Relaxed structures: TiTaNbC3

Films of TiTaNbC3 with (110) faces were cut to different thicknesses. Each has the bulk's composition, and bare surfaces. The in-plane lattice was held at the bulk's, and all atoms relaxed.

The (110) surface of TiTaNbC3 (I4mm), 4.4 Å film, relaxed in PBEsol (VASP):
12
Lattice="6.9515 -0.0001 0 -1.3962 4.1789 0 0 0 15.2029" pbc="T T F"
C 4.162 1.391 6.469
C 1.415 2.796 6.479
C 5.535 4.172 6.476
Ta 2.117 0.707 6.602
Nb 6.217 2.077 6.594
Ti 3.473 3.483 6.596
Ti 4.171 1.394 8.606
Ta 1.419 2.797 8.601
Nb 5.519 4.167 8.609
C 2.113 0.706 8.724
C 6.233 2.083 8.727
C 3.464 3.48 8.734

The (110) surface of TiTaNbC3 (I4mm), 6.6 Å film, relaxed in PBEsol (VASP):
18
Lattice="6.9515 -0.0001 0 -1.3962 4.1789 0 0 0 17.4057" pbc="T T F"
C 1.418 2.797 6.446
C 5.534 4.172 6.431
C 4.162 1.391 6.503
Ta 2.106 0.704 6.636
Nb 6.227 2.081 6.629
Ti 3.472 3.483 6.621
C 2.111 0.705 8.703
Ti 4.181 1.397 8.703
C 6.233 2.083 8.703
Ta 1.418 2.797 8.703
C 3.463 3.48 8.703
Nb 5.511 4.164 8.703
Ta 2.106 0.704 10.77
Nb 6.227 2.081 10.777
Ti 3.472 3.483 10.785
C 4.162 1.391 10.903
C 1.418 2.797 10.959
C 5.534 4.172 10.975

The (110) surface of TiTaNbC3 (I4mm), 8.8 Å film, relaxed in PBEsol (VASP):
24
Lattice="6.9515 -0.0001 0 -1.3962 4.1789 0 0 0 19.6086" pbc="T T F"
C 4.162 1.391 6.491
C 1.413 2.795 6.464
C 5.537 4.173 6.455
Ta 2.107 0.704 6.621
Nb 6.231 2.082 6.614
Ti 3.47 3.482 6.625
C 6.235 2.083 8.649
C 2.11 0.705 8.66
Ti 4.181 1.397 8.745
C 3.463 3.48 8.685
Ta 1.428 2.8 8.758
Nb 5.502 4.161 8.759
Nb 6.201 2.072 10.85
Ta 2.126 0.71 10.851
C 4.161 1.39 10.923
C 1.412 2.794 10.949
Ti 3.483 3.486 10.863
C 5.537 4.173 10.96
Ti 4.168 1.393 12.983
Ta 1.408 2.793 12.987
Nb 5.532 4.171 12.995
C 2.112 0.706 13.145
C 3.464 3.48 13.117
C 6.235 2.083 13.154
